Relaxed structures: Sn2GeSiO8

Biaxial strain was applied to Sn2GeSiO8 in the (010) plane. Positive strain is tensile. Indices refer to the conventional cell of the ordered crystal (Cmm2). On the tetragonal axes of the simpler crystal in which Si and Ge aren't told apart, (010) is of the type {110}. The atoms and the rest of the lattice relaxed, so that the only stress is the imposed one.

Sn2GeSiO8 (Cmm2), -1.2% biaxial strain in the (010) plane, relaxed in PBEsol (VASP):
{"group": "Cmm2", "cell": {"a": 6.33, "b": 6.452, "c": 5.955}, "sites": [["Ge", "2b", 0, 0.5, 0.2614], ["O", "4d", 0.1822, 0, 0.7209], ["O", "4d", 0.1959, 0, 0.2774], ["O", "4e", 0, 0.2895, 0.4847], ["O", "4e", 0, 0.3137, 0.0171], ["Si", "2a", 0, 0, 0.4931], ["Sn", "2a", 0, 0, 0.0055], ["Sn", "2b", 0, 0.5, 0.7399]]}

Sn2GeSiO8 (Cmm2), -2.4% biaxial strain in the (010) plane, relaxed in PBEsol (VASP):
{"group": "Cmm2", "cell": {"a": 6.254, "b": 6.483, "c": 5.883}, "sites": [["Ge", "2b", 0, 0.5, 0.2614], ["O", "4d", 0.1825, 0, 0.7206], ["O", "4d", 0.1966, 0, 0.2776], ["O", "4e", 0, 0.2887, 0.4848], ["O", "4e", 0, 0.313, 0.0171], ["Si", "2a", 0, 0, 0.4932], ["Sn", "2a", 0, 0, 0.0053], ["Sn", "2b", 0, 0.5, 0.74]]}

Sn2GeSiO8 (Cmm2), -3.6% biaxial strain in the (010) plane, relaxed in PBEsol (VASP):
{"group": "Cmm2", "cell": {"a": 6.177, "b": 6.515, "c": 5.81}, "sites": [["Ge", "2b", 0, 0.5, 0.2613], ["O", "4d", 0.1829, 0, 0.7203], ["O", "4d", 0.1974, 0, 0.2779], ["O", "4e", 0, 0.2879, 0.4849], ["O", "4e", 0, 0.3122, 0.0171], ["Si", "2a", 0, 0, 0.4932], ["Sn", "2a", 0, 0, 0.0052], ["Sn", "2b", 0, 0.5, 0.7401]]}

Sn2GeSiO8 (Cmm2), -3.6% biaxial strain in the (010) plane, other dimensions held, relaxed in PBEsol (VASP):
{"group": "Cmm2", "cell": {"a": 6.177, "b": 6.422, "c": 5.81}, "sites": [["Ge", "2b", 0, 0.5, 0.2614], ["O", "4d", 0.1832, 0, 0.7205], ["O", "4d", 0.198, 0, 0.2776], ["O", "4e", 0, 0.287, 0.4847], ["O", "4e", 0, 0.3122, 0.0173], ["Si", "2a", 0, 0, 0.493], ["Sn", "2a", 0, 0, 0.0053], ["Sn", "2b", 0, 0.5, 0.74]]}
